BaAg2InSn (I-4m2)

BaAg2InSn was derived from BaAu2InSn (I-4m2) by replacing Au by Ag.

We optimised the atoms and lattice with plane-wave r2SCAN in our DFT code, keeping the symmetry. For comparison we relaxed it with the hybrid HSE06 (our DFT code).

Computing times, on virtual CPUs of a shared AMD EPYC server
Method | k-points | One run
r2SCAN (our DFT code) | 9×9×9 | 98 s on 1 CPU
SCAN+rVV10 (VASP) | 9×9×9 | not given
r2SCAN+SOC (our DFT code) | 9×9×9 | 69 s on 2 CPUs
HSE06 (our DFT code) | 7×7×7 | 60 s on 6 CPUs
One run is the wall time to compute the 5-atom cell from scratch, at fixed geometry with those k-points, plus any analysis of its bands, orbitals and charges, which differs between methods.

The plasma energy is the unscreened one, from the bands' slopes on the Fermi surface, which was sampled on a fine grid of its own, and not on the k-mesh. It is not the plasmon's energy, which is shifted by transitions between bands. Among metals that have been measured, Drude fits to optical data mostly come within 10% of such values for simple and noble metals. They are up to about 40% lower for transition metals and their compounds, and lower still for strongly correlated ones. The mean over directions is a root mean square, and can be far from the value in any one direction: here the values in the basal plane and along c differ by a factor of up to 1.6. The resistivity is only the part that phonons cause in a perfect, ordered crystal, by the Boltzmann equation with harmonic phonons and no thermal expansion. In tests, half of 74 compounds measured 1.1 to 2 times r2SCAN's value, or 1.2 to 2.1 times PBEsol's, in part from their defects. A quarter measured more, carbides often several times as much, and a few about a third less than was computed. The mean over directions is the inverse of the mean conductivity, and is near a polycrystal's value. HSE06 tends to make a metal's bands too wide and its moments too large, so a GGA is often nearer to measurement.

data_BaAg2InSn
_symmetry_space_group_name_H-M 'I-4m2'
_symmetry_Int_Tables_number 119
_cell_length_a 4.719
_cell_length_b 4.719
_cell_length_c 12.109
_cell_angle_alpha 90
_cell_angle_beta 90
_cell_angle_gamma 90
loop_
_atom_site_label
_atom_site_fract_x
_atom_site_fract_y
_atom_site_fract_z
In1 0 0.5 0.25
Sn1 0.5 0 0.25
Ba1 0 0 0
Ag1 0 0 0.3841

Property | r2SCAN | HSE06
Formation energy (eV/atom) | −0.347 | −0.318
Volume per atom (Å³) | 26.96 | 27.48
Resistivity from phonons at 300 K (mean over directions), in μΩ cm | 25.8 | n/a
Drude plasma energy (mean over directions), in eV | 5.28 | n/a

It has no band gap in r2SCAN. It has none in HSE06 either.

At 0 K, r2SCAN finds no imaginary vibration in a supercell of 135 atoms.